KPbFBr2 (P4/mmm)

KPbFBr2 was built from CsPbClBr2 (P4/mmm; itself made from CsPbBr3 by substitution) by replacing Cl by F, then replacing Cs by K.

Method
LDA: plane-wave DFT (GPAW), gave the structure
HSE06: hybrid DFT (VASP), at the LDA geometry
PET-MAD-S 1.6: machine-learned potential, relaxed for itself

Computing times, on virtual CPUs of a shared server
Method | k-points | One run
LDA (GPAW) | 4×4×5 | 59 s on 2 CPUs
HSE06 (VASP) | 2×2×3 | not given
PET-MAD-S 1.6 | n/a | under 1 s on 1 CPU
One run is the wall time to compute the 5-atom cell from scratch, at fixed geometry with those k-points, plus any analysis of its bands, orbitals and charges, which differs between methods.

A machine-learned potential finds that this structure, once disturbed, distorts and gains at least 50 meV per atom. The HSE06 k-mesh misses a band edge, which was reached by a step of 0.50 eV along the LDA bands. Spin-orbit coupling is left out of the properties listed below, though the crystal holds Pb. The formation energy's elemental references include the Br2 molecule.

Properties
Property | LDA | HSE06 | PET-MAD-S 1.6
Band gap (eV) | 1.33 | 2.30 | n/a
Formation energy (eV/atom) | −1.776 | n/a | −1.876
Volume per atom (Å³) | 31.36 | n/a | 33.59
Bulk modulus (GPa) | n/a | n/a | 26
Highest TO phonon at Γ (cm⁻¹) | 248 | n/a | 222

In LDA the gap is direct; the valence edge is mainly Br p, Pb s and F p; the conduction edge is mainly Pb p. In VASP, LDA gives a highest TO phonon at Γ of 273 cm⁻¹. mBJ in the program VASP has no result, as it failed a test of convergence.

Stability
At 0 K, LDA finds it unstable, with imaginary vibration at the zone centre (down to 79i cm⁻¹).

Structure
data_KPbFBr2
_symmetry_space_group_name_H-M 'P4/mmm'
_symmetry_Int_Tables_number 123
_cell_length_a 5.852
_cell_length_b 5.852
_cell_length_c 4.578
_cell_angle_alpha 90
_cell_angle_beta 90
_cell_angle_gamma 90
loop_
_atom_site_label
_atom_site_fract_x
_atom_site_fract_y
_atom_site_fract_z
F1 0.5 0.5 0
Br1 0 0.5 0.5
K1 0 0 0
Pb1 0.5 0.5 0.5